Relaxed structures: NaZn13

One point defect at a time was put into NaZn13: Zn vacancy (10-fold site); Zn vacancy (12-fold site). The perfect cell has 28 atoms. Its lattice was held, and the atoms relaxed.

NaZn13 (Fm-3c), relaxed in PBEsol (GPAW):
{"group": "Fm-3c", "cell": {"a": 12.004}, "sites": [["Na", "8a", 0.25, 0.25, 0.25], ["Zn", "8b", 0, 0, 0], ["Zn", "96i", 0, 0.1193, 0.1805]]}

A neutral Zn vacancy (10-fold site) in NaZn13 (Fm-3c), 28-atom cell, relaxed in PBEsol (GPAW):
27
Lattice="0 6.0018 6.0018 6.0018 0 6.0018 6.0018 6.0018 0" pbc="T T T"
Zn 6.002 6.016 0.026
Zn 4.595 6.028 2.194
Zn 7.409 6.028 2.194
Na 3.012 2.998 3.007
Zn 6.002 4.639 3.832
Zn 6.002 9.709 4.481
Zn 6.002 2.188 4.574
Zn 3.832 5.99 4.566
Zn 8.171 5.99 4.566
Zn 6.002 6.066 5.916
Zn 4.585 3.836 6.009
Zn 7.418 3.836 6.009
Zn 2.156 4.549 5.993
Zn 9.847 4.549 5.993
Zn 2.17 7.443 6.02
Zn 9.834 7.443 6.02
Zn 4.59 8.158 5.958
Zn 7.413 8.158 5.958
Zn 3.827 5.997 7.422
Zn 8.176 5.997 7.422
Zn 6.002 9.821 7.416
Zn 6.002 2.168 7.598
Zn 6.002 4.602 8.154
Zn 6.002 7.418 8.175
Na 8.992 9 9.009
Zn 4.576 5.994 9.85
Zn 7.428 5.994 9.85

A neutral Zn vacancy (12-fold site) in NaZn13 (Fm-3c), 28-atom cell, relaxed in PBEsol (GPAW):
{"group": "Fm-3", "cell": {"a": 12.004}, "sites": [["Na", "8c", 0.25, 0.25, 0.25], ["Zn", "4b", 0, 0, 0.5], ["Zn", "48h", 0, 0.1128, 0.1763], ["Zn", "48h", 0, 0.1818, 0.3777]]}
